Relaxed structures: Sc2InAlN4

Hydrostatic pressure was applied to Sc2InAlN4. The atoms and the lattice relaxed at each pressure.

Sc2InAlN4 (P3m1), relaxed in r2SCAN (VASP):
{"group": "P3m1", "cell": {"a": 3.452, "c": 10.621}, "sites": [["Al", "1b", "1/3", "2/3", 0.0022], ["In", "1b", "1/3", "2/3", 0.4978], ["N", "1b", "1/3", "2/3", 0.177], ["N", "1b", "1/3", "2/3", 0.7052], ["N", "1c", "2/3", "1/3", 0.4294], ["N", "1c", "2/3", "1/3", 0.9603], ["Sc", "1c", "2/3", "1/3", 0.2285], ["Sc", "1c", "2/3", "1/3", 0.7595]]}

Sc2InAlN4 (P3m1), at 4 GPa, relaxed in r2SCAN (VASP) (doubtful: the cell's symmetry or starting geometry may have kept it from a lower structure):
{"group": "P3m1", "cell": {"a": 3.434, "c": 10.465}, "sites": [["Al", "1b", "1/3", "2/3", 0.0012], ["In", "1b", "1/3", "2/3", 0.4973], ["N", "1b", "1/3", "2/3", 0.1776], ["N", "1b", "1/3", "2/3", 0.7062], ["N", "1c", "2/3", "1/3", 0.43], ["N", "1c", "2/3", "1/3", 0.9611], ["Sc", "1c", "2/3", "1/3", 0.2275], ["Sc", "1c", "2/3", "1/3", 0.759]]}

Sc2InAlN4 (P3m1), at 4 GPa, relaxed in PBEsol (VASP) (doubtful: the cell's symmetry or starting geometry may have kept it from a lower structure):
{"group": "P3m1", "cell": {"a": 3.438, "c": 10.268}, "sites": [["Al", "1b", "1/3", "2/3", 0.9984], ["In", "1b", "1/3", "2/3", 0.4967], ["N", "1b", "1/3", "2/3", 0.1791], ["N", "1b", "1/3", "2/3", 0.7099], ["N", "1c", "2/3", "1/3", 0.4312], ["N", "1c", "2/3", "1/3", 0.9618], ["Sc", "1c", "2/3", "1/3", 0.2252], ["Sc", "1c", "2/3", "1/3", 0.7579]]}

Sc2InAlN4 (started in P3m1), at 8 GPa, relaxed in r2SCAN (VASP):
{"group": "P-6m2", "cell": {"a": 3.603, "c": 8.851}, "sites": [["Al", "1b", 0, 0, 0.5], ["In", "1a", 0, 0, 0], ["N", "1c", "1/3", "2/3", 0], ["N", "1d", "1/3", "2/3", 0.5], ["N", "2g", 0, 0, 0.2726], ["Sc", "2h", "1/3", "2/3", 0.2625]]}

Sc2InAlN4 (started in P3m1), at 8 GPa, relaxed in PBEsol (VASP):
{"group": "P-6m2", "cell": {"a": 3.585, "c": 8.818}, "sites": [["Al", "1b", 0, 0, 0.5], ["In", "1a", 0, 0, 0], ["N", "1c", "1/3", "2/3", 0], ["N", "1d", "1/3", "2/3", 0.5], ["N", "2g", 0, 0, 0.272], ["Sc", "2h", "1/3", "2/3", 0.2618]]}

Sc2InAlN4 (started in P3m1), at 12 GPa, relaxed in r2SCAN (VASP):
{"group": "P-6m2", "cell": {"a": 3.58, "c": 8.792}, "sites": [["Al", "1b", 0, 0, 0.5], ["In", "1a", 0, 0, 0], ["N", "1c", "1/3", "2/3", 0], ["N", "1d", "1/3", "2/3", 0.5], ["N", "2g", 0, 0, 0.2722], ["Sc", "2h", "1/3", "2/3", 0.2618]]}

Sc2InAlN4 (started in P3m1), at 12 GPa, relaxed in PBEsol (VASP):
{"group": "P-6m2", "cell": {"a": 3.562, "c": 8.76}, "sites": [["Al", "1b", 0, 0, 0.5], ["In", "1a", 0, 0, 0], ["N", "1c", "1/3", "2/3", 0], ["N", "1d", "1/3", "2/3", 0.5], ["N", "2g", 0, 0, 0.2716], ["Sc", "2h", "1/3", "2/3", 0.2612]]}
